Computed properties of CdTa2O6 (P42/mnm)

CdTa2O6 was built from MgTa2O6 (P42/mnm) by replacing Mg by Cd.

We optimised the atoms and lattice with plane-wave PBEsol in GPAW, keeping the symmetry. We then ran the hybrid HSE06 (VASP) and r2SCAN (VASP) on the result. For comparison we relaxed it with the machine-learned potential SevenNet-l3i5.

Computing times, on virtual CPUs of a shared server
Method | k-points | One run
PBEsol (GPAW) | 5×5×2 | 4.2 min on 6 CPUs
r2SCAN (VASP) | 5×5×2 | not given
HSE06 (VASP) | 3×3×1 | not given
SevenNet-l3i5 | n/a | 1.2 s on 1 CPU
One run is the wall time to compute the 18-atom cell from scratch, at fixed geometry with those k-points, plus any analysis of its bands, orbitals and charges, which differs between methods.

Property | Method and value
Band gap (eV) | PBEsol gives 2.73, HSE06 gives 4.21, r2SCAN gives 3.21
Formation energy (eV/atom) | PBEsol gives −2.498, SevenNet-l3i5 gives −2.463
Volume per atom (Å³) | PBEsol gives 12.39, SevenNet-l3i5 gives 12.82
Bulk modulus (GPa) | SevenNet-l3i5 gives 184
Harmonic-mean electron mass (m_e) | PBEsol gives 1.329
Harmonic-mean hole mass (m_e) | PBEsol gives 1.98

In PBEsol the gap is direct; the valence edge is mainly O p; the conduction edge is mainly Ta d.

At 0 K, SevenNet-l3i5 finds no imaginary vibration in a supercell of 72 atoms.

The crystal is tetragonal (P42/mnm). Its primitive cell in POSCAR format:
CdTa2O6
1.0
0 4.8642 0
0 0 4.8642
9.4229 0 0
O Cd Ta
12 2 4
Direct
0.7134 0.7134 0.6897
0.2866 0.2866 0.6897
0.7134 0.7134 0.3103
0.2134 0.7866 0.1897
0.7866 0.2134 0.1897
0.7866 0.2134 0.8103
0.3213 0.3213 0
0.1787 0.8213 0.5
0.8213 0.1787 0.5
0.6787 0.6787 0
0.2866 0.2866 0.3103
0.2134 0.7866 0.8103
0 0 0
0.5 0.5 0.5
0.5 0.5 0.8318
0 0 0.3318
0.5 0.5 0.1682
0 0 0.6682

Ta has 6 O at 1.98 to 2.01 Å; Cd has 6 O at 2.21 to 2.31 Å.